Relaxed structures: Sc3GaAl4N8

In Sc3GaAl4N8, one Sc atom in 6 (site 1 of 3) was replaced by Ti or Sr. All runs used one cell of 32 atoms, in which the atoms and the lattice relaxed.

Sc3GaAl4N8 (Cm), relaxed in HSE06:
{"group": "Cm", "cell": {"a": 21.073, "b": 3.266, "c": 5.724, "beta": 105.61}, "sites": [["Al", "2a", 0.0004, 0.5, 0.161], ["Al", "2a", 0.128, 0.5, 0.9617], ["Al", "2a", 0.2473, 0, 0.9092], ["Al", "2a", 0.3712, 0, 0.713], ["Ga", "2a", 0.2517, 0.5, 0.4194], ["N", "2a", 0.093, 0.5, 0.2294], ["N", "2a", 0.1009, 0, 0.7865], ["N", "2a", 0.223, 0.5, 0.0519], ["N", "2a", 0.2238, 0, 0.5591], ["N", "2a", 0.3399, 0, 0.989], ["N", "2a", 0.3492, 0.5, 0.5315], ["N", "2a", 0.464, 0, 0.8254], ["N", "2a", 0.4778, 0.5, 0.2992], ["Sc", "2a", 0.1203, 0, 0.4463], ["Sc", "2a", 0.3725, 0.5, 0.1977], ["Sc", "2a", 0.4969, 0.5, 0.6797]]}

Sc3GaAl4N8 (Cm), relaxed in r2SCAN+D3(BJ)-ATM:
{"group": "Cm", "cell": {"a": 21.059, "b": 3.259, "c": 5.717, "beta": 105.6}, "sites": [["Al", "2a", 0.0004, 0.5, 0.1612], ["Al", "2a", 0.128, 0.5, 0.9615], ["Al", "2a", 0.2473, 0, 0.9095], ["Al", "2a", 0.3712, 0, 0.7128], ["Ga", "2a", 0.2517, 0.5, 0.4189], ["N", "2a", 0.0929, 0.5, 0.2284], ["N", "2a", 0.101, 0, 0.7872], ["N", "2a", 0.223, 0.5, 0.0517], ["N", "2a", 0.2239, 0, 0.5594], ["N", "2a", 0.3398, 0, 0.9886], ["N", "2a", 0.3491, 0.5, 0.5322], ["N", "2a", 0.4638, 0, 0.8258], ["N", "2a", 0.478, 0.5, 0.2987], ["Sc", "2a", 0.1203, 0, 0.4464], ["Sc", "2a", 0.3725, 0.5, 0.1983], ["Sc", "2a", 0.4969, 0.5, 0.6794]]}

Sc3GaAl4N8 (Cm), relaxed in HISS:
{"group": "Cm", "cell": {"a": 20.988, "b": 3.256, "c": 5.703, "beta": 105.63}, "sites": [["Al", "2a", 0.0004, 0.5, 0.1608], ["Al", "2a", 0.1282, 0.5, 0.9621], ["Al", "2a", 0.2473, 0, 0.909], ["Al", "2a", 0.3711, 0, 0.713], ["Ga", "2a", 0.2518, 0.5, 0.4197], ["N", "2a", 0.0929, 0.5, 0.2284], ["N", "2a", 0.1012, 0, 0.7871], ["N", "2a", 0.2232, 0.5, 0.053], ["N", "2a", 0.224, 0, 0.5585], ["N", "2a", 0.3398, 0, 0.9884], ["N", "2a", 0.349, 0.5, 0.5318], ["N", "2a", 0.4638, 0, 0.8258], ["N", "2a", 0.478, 0.5, 0.2992], ["Sc", "2a", 0.1202, 0, 0.4458], ["Sc", "2a", 0.3722, 0.5, 0.1974], ["Sc", "2a", 0.4969, 0.5, 0.6802]]}

Ti substituting for Sc (site 1 of 3) in Sc3GaAl4N8 (Cm), 1 in 6, spin-polarized, relaxed in HSE06:
32
Lattice="-0.0002 6.514 0.0001 -1.4859 -3.2568 5.524 10.4958 -1.6289 -0.1185" pbc="T T T"
N 4.618 1.633 0.241
N 4.616 4.881 0.24
Al -0.221 1.637 0.893
Al -0.226 4.877 0.89
Sc 7.521 -1.626 1.001
Sc 7.509 1.626 1.004
N 1.626 4.841 1.249
N 1.63 1.673 1.252
N 9.603 -1.628 1.536
N 9.586 1.627 1.545
Ga 4.638 -1.641 2.263
Ga 4.635 1.641 2.265
Sc 1.863 -0.001 2.424
Ti 1.79 3.258 2.467
N 6.537 -1.633 2.851
N 6.532 1.633 2.854
N 3.862 -0.001 3.035
N 3.799 3.257 3.026
Sc 9.429 -1.628 3.631
Sc 9.43 1.628 3.636
Al 6.731 0 3.845
Al 6.741 -3.257 3.851
N 0.964 0 4.307
N 0.988 3.258 4.316
N 8.522 0 4.447
N 8.527 -3.258 4.452
Al 3.826 -3.258 4.954
Al 3.844 0 4.961
Al 1.278 -1.609 5.288
Al 1.277 1.609 5.288
N 5.663 -3.257 5.37
N 5.675 0 5.38

Ti substituting for Sc (site 1 of 3) in Sc3GaAl4N8 (Cm), 1 in 6, spin-polarized, relaxed in PBEsol:
32
Lattice="-0.0001 6.5158 0.0002 -1.4938 -3.2577 5.5369 10.4334 -1.6291 -0.1504" pbc="T T T"
N 4.604 1.634 0.234
N 4.6 4.882 0.234
Al -0.232 1.642 0.898
Al -0.241 4.874 0.894
Sc 7.471 -1.624 0.981
Sc 7.449 1.624 0.983
N 1.633 1.698 1.274
N 1.627 4.817 1.27
N 9.556 -1.628 1.508
N 9.516 1.627 1.508
Ga 4.596 -1.634 2.246
Ga 4.59 1.634 2.249
Sc 1.804 -0.002 2.432
Ti 1.756 3.26 2.457
N 6.492 -1.635 2.834
N 6.482 1.636 2.838
N 3.817 -0.002 3.026
N 3.718 3.26 3.002
Sc 9.364 -1.628 3.6
Sc 9.373 1.629 3.598
Al 6.701 -3.259 3.833
Al 6.686 0.001 3.827
N 0.952 0 4.326
N 0.987 3.258 4.324
N 8.487 -3.26 4.432
N 8.48 0.002 4.424
Al 3.773 -3.259 4.947
Al 3.804 0.001 4.955
Al 1.257 -1.606 5.295
Al 1.255 1.606 5.295
N 5.616 -3.261 5.351
N 5.641 0.003 5.373

Ti substituting for Sc (site 1 of 3) in Sc3GaAl4N8 (Cm), 1 in 6, spin-polarized, relaxed in r2SCAN:
32
Lattice="-0.0002 6.5118 0.0001 -1.4878 -3.2558 5.5274 10.5173 -1.6283 -0.1164" pbc="T T T"
N 4.629 1.632 0.241
N 4.627 4.879 0.241
Al -0.22 1.637 0.895
Al -0.226 4.875 0.891
Sc 7.537 -1.625 1.005
Sc 7.526 1.625 1.008
N 1.63 4.833 1.248
N 1.635 1.678 1.251
N 9.629 -1.627 1.534
N 9.61 1.627 1.543
Ga 4.647 -1.641 2.264
Ga 4.644 1.641 2.266
Sc 1.867 -0.001 2.428
Ti 1.774 3.257 2.473
N 6.545 -1.633 2.857
N 6.541 1.633 2.86
N 3.871 -0.001 3.039
N 3.791 3.256 3.025
Sc 9.455 -1.628 3.633
Sc 9.453 1.627 3.639
Al 6.748 -0.001 3.848
Al 6.76 -3.256 3.854
N 0.972 0 4.316
N 0.995 3.256 4.327
N 8.543 -3.255 4.458
N 8.537 -0.001 4.453
Al 3.834 -3.257 4.958
Al 3.857 0.001 4.967
Al 1.288 -1.606 5.294
Al 1.286 1.606 5.294
N 5.671 -3.257 5.367
N 5.688 0.001 5.382

Ti substituting for Sc (site 1 of 3) in Sc3GaAl4N8 (Cm), 1 in 6, spin-polarized, relaxed in r2SCAN+D3(BJ)-ATM:
32
Lattice="-0.0002 6.4989 0 -1.4863 -3.2494 5.5198 10.4772 -1.6251 -0.1241" pbc="T T T"
N 4.615 1.629 0.239
N 4.613 4.869 0.238
Al -0.221 1.633 0.894
Al -0.227 4.866 0.89
Sc 7.505 -1.622 0.997
Sc 7.494 1.621 1
N 1.631 1.676 1.247
N 1.625 4.823 1.244
N 9.593 -1.624 1.525
N 9.574 1.623 1.534
Ga 4.625 -1.638 2.256
Ga 4.623 1.638 2.258
Sc 1.854 -0.001 2.422
Ti 1.76 3.251 2.467
N 6.52 -1.63 2.848
N 6.516 1.63 2.851
N 3.855 -0.001 3.031
N 3.773 3.25 3.017
Sc 9.414 -1.624 3.62
Sc 9.411 1.624 3.625
Al 6.731 -3.249 3.842
Al 6.718 -0.001 3.836
N 0.967 0 4.309
N 0.989 3.25 4.321
N 8.509 -3.249 4.447
N 8.502 -0.001 4.441
Al 3.814 -3.25 4.946
Al 3.836 0 4.955
Al 1.279 -1.603 5.285
Al 1.278 1.603 5.284
N 5.647 -3.25 5.353
N 5.664 0.001 5.369

Ti substituting for Sc (site 1 of 3) in Sc3GaAl4N8 (Cm), 1 in 6, spin-polarized, relaxed in HISS:
32
Lattice="-0.0002 6.4932 0.0002 -1.4797 -3.2464 5.5031 10.4589 -1.6236 -0.1161" pbc="T T T"
N 4.602 1.627 0.246
N 4.6 4.866 0.245
Al -0.221 1.632 0.888
Al -0.225 4.861 0.886
Sc 7.49 -1.622 0.998
Sc 7.478 1.621 1
N 1.621 1.665 1.241
N 1.617 4.829 1.239
N 9.571 -1.623 1.532
N 9.553 1.622 1.54
Ga 4.626 -1.634 2.256
Ga 4.623 1.634 2.258
Sc 1.855 -0.001 2.412
Ti 1.803 3.247 2.452
N 6.51 -1.627 2.844
N 6.504 1.627 2.847
N 3.854 -0.001 3.021
N 3.804 3.247 3.017
Sc 9.393 -1.623 3.623
Sc 9.396 1.623 3.627
Al 6.714 -3.247 3.838
Al 6.706 0 3.834
N 0.964 0 4.294
N 0.989 3.247 4.3
N 8.492 -3.248 4.439
N 8.488 0.001 4.435
Al 3.815 -3.247 4.938
Al 3.83 0.001 4.942
Al 1.275 -1.605 5.269
Al 1.274 1.606 5.269
N 5.642 -3.247 5.35
N 5.652 0.001 5.358

Sr substituting for Sc (site 1 of 3) in Sc3GaAl4N8 (Cm), 1 in 6, spin-polarized, relaxed in HSE06:
32
Lattice="0.0349 6.5657 0.0274 -1.5066 -3.2676 5.5488 10.6834 -1.5854 -0.0789" pbc="T T T"
N 7.329 0.05 -0.038
N 4.706 1.714 0.235
N 4.704 4.993 0.246
Al 10.378 0.01 0.762
Al -0.192 4.887 0.931
N 1.563 1.459 1.02
Sc 7.687 -1.614 1.054
Sc 7.729 1.701 1.052
N 1.636 4.92 1.271
N 9.74 -1.623 1.594
N 9.787 1.65 1.621
Ga 4.793 -1.557 2.283
Ga 4.856 1.696 2.302
Sc 1.908 -0.052 2.382
Sr 1.952 3.095 2.614
N 6.677 -1.54 2.879
N 6.742 1.686 2.903
N 3.943 0.089 3.038
N 4.273 3.352 3.177
Sc 9.593 -1.579 3.706
Sc 9.496 1.721 3.736
Al 6.757 -3.201 3.867
Al 6.89 0.054 3.916
N 1.001 0.095 4.312
N 8.57 -3.189 4.467
N 8.67 0.043 4.547
N 0.808 3.374 4.628
Al 4.012 -3.207 5.049
Al 3.955 0.088 4.99
Al 1.341 -1.518 5.284
N 5.785 0.067 5.434
Al 1.29 1.658 5.407

Sr substituting for Sc (site 1 of 3) in Sc3GaAl4N8 (Cm), 1 in 6, spin-polarized, relaxed in PBEsol:
32
Lattice="0.0338 6.5696 0.0271 -1.5082 -3.2695 5.5576 10.6437 -1.5878 -0.0937" pbc="T T T"
N 7.315 0.047 -0.036
N 4.689 1.71 0.23
N 4.688 4.992 0.239
Al 10.325 0.016 0.749
Al -0.2 4.89 0.932
Sc 7.66 -1.62 1.049
N 1.552 1.477 1.041
Sc 7.696 1.703 1.048
N 1.634 4.925 1.275
N 9.706 -1.625 1.585
N 9.744 1.655 1.61
Ga 4.769 -1.554 2.268
Ga 4.833 1.689 2.287
Sc 1.881 -0.045 2.387
Sr 1.954 3.108 2.621
N 6.655 -1.539 2.869
N 6.719 1.683 2.895
N 3.918 0.088 3.033
N 4.283 3.353 3.183
Sc 9.547 -1.583 3.69
Sc 9.455 1.722 3.72
Al 6.71 -3.205 3.854
Al 6.861 0.053 3.908
N 0.987 0.086 4.314
N 8.534 -3.191 4.455
N 8.644 0.042 4.537
N 0.791 3.363 4.624
Al 3.93 0.085 4.99
Al 3.991 -3.212 5.061
Al 1.317 -1.53 5.286
N 5.762 0.065 5.436
Al 1.273 1.657 5.4

Sr substituting for Sc (site 1 of 3) in Sc3GaAl4N8 (Cm), 1 in 6, spin-polarized, relaxed in r2SCAN:
32
Lattice="0.0364 6.5652 0.0329 -1.5081 -3.263 5.5541 10.7034 -1.5829 -0.0763" pbc="T T T"
N 7.341 0.051 -0.035
N 4.711 1.715 0.236
N 4.714 4.994 0.25
Al 10.396 0.012 0.767
Al -0.191 4.885 0.936
N 1.56 1.465 1.021
Sc 7.701 -1.614 1.062
Sc 7.744 1.703 1.063
N 1.638 4.922 1.271
N 9.762 -1.623 1.596
N 9.809 1.651 1.622
Ga 4.804 -1.548 2.286
Ga 4.867 1.701 2.306
Sc 1.908 -0.05 2.389
Sr 1.973 3.092 2.619
N 6.689 -1.531 2.89
N 6.751 1.691 2.915
N 3.949 0.097 3.046
N 4.297 3.361 3.193
Sc 9.612 -1.575 3.713
Sc 9.525 1.725 3.744
Al 6.767 -3.196 3.873
Al 6.907 0.061 3.926
N 1.003 0.097 4.324
N 8.582 -3.187 4.476
N 8.686 0.049 4.56
N 0.818 3.372 4.631
Al 3.965 0.094 5.002
Al 4.022 -3.2 5.061
Al 1.34 -1.522 5.288
N 5.795 0.073 5.442
Al 1.296 1.663 5.414

Sr substituting for Sc (site 1 of 3) in Sc3GaAl4N8 (Cm), 1 in 6, spin-polarized, relaxed in r2SCAN+D3(BJ)-ATM:
32
Lattice="0.0376 6.5497 0.0361 -1.5069 -3.2528 5.5418 10.6698 -1.5772 -0.0826" pbc="T T T"
N 7.32 0.052 -0.037
N 4.7 1.713 0.234
N 4.7 4.985 0.249
Al 10.36 0.014 0.76
Al -0.189 4.87 0.94
N 1.555 1.463 1.015
Sc 7.678 -1.61 1.055
Sc 7.719 1.701 1.057
N 1.637 4.903 1.275
N 9.735 -1.619 1.589
N 9.779 1.647 1.618
Ga 4.785 -1.539 2.274
Ga 4.852 1.7 2.296
Sc 1.897 -0.05 2.381
Sr 1.965 3.076 2.621
N 6.667 -1.522 2.878
N 6.732 1.691 2.906
N 3.934 0.102 3.035
N 4.286 3.356 3.186
Sc 9.579 -1.567 3.701
Sc 9.489 1.726 3.732
Al 6.738 -3.184 3.858
Al 6.883 0.064 3.913
N 1 0.103 4.313
N 8.549 -3.173 4.461
N 8.657 0.052 4.549
N 0.811 3.369 4.626
Al 4.006 -3.188 5.047
Al 3.948 0.099 4.987
Al 1.336 -1.512 5.274
N 5.774 0.078 5.426
Al 1.289 1.662 5.404

Sr substituting for Sc (site 1 of 3) in Sc3GaAl4N8 (Cm), 1 in 6, spin-polarized, relaxed in HISS:
32
Lattice="0.0164 6.5544 0.0182 -1.4933 -3.2655 5.5399 10.6354 -1.6123 -0.0827" pbc="T T T"
N 4.68 1.672 0.23
N 4.675 4.948 0.234
Al 10.366 0.001 0.774
Al -0.212 4.902 0.907
Sc 7.656 -1.634 1.041
Sc 7.679 1.673 1.029
N 1.568 1.511 1.088
N 1.609 4.957 1.208
N 9.701 -1.634 1.586
N 9.731 1.646 1.607
Ga 4.777 -1.593 2.274
Ga 4.819 1.663 2.29
Sc 1.903 -0.017 2.362
Sr 1.905 3.188 2.618
N 6.646 -1.576 2.867
N 6.711 1.654 2.89
N 3.945 0.047 3.023
N 4.237 3.309 3.15
Sc 9.55 -1.608 3.694
Sc 9.388 1.683 3.697
Al 6.741 -3.225 3.861
Al 6.842 0.018 3.893
N 1.002 0.049 4.307
N 8.545 -3.211 4.475
N 8.61 0.008 4.523
N 0.786 3.326 4.622
Al 4.002 -3.239 5.03
Al 3.934 0.046 4.968
Al 1.316 -1.53 5.325
N 5.752 0.037 5.41
Al 1.295 1.6 5.378
N 5.797 -3.244 5.485
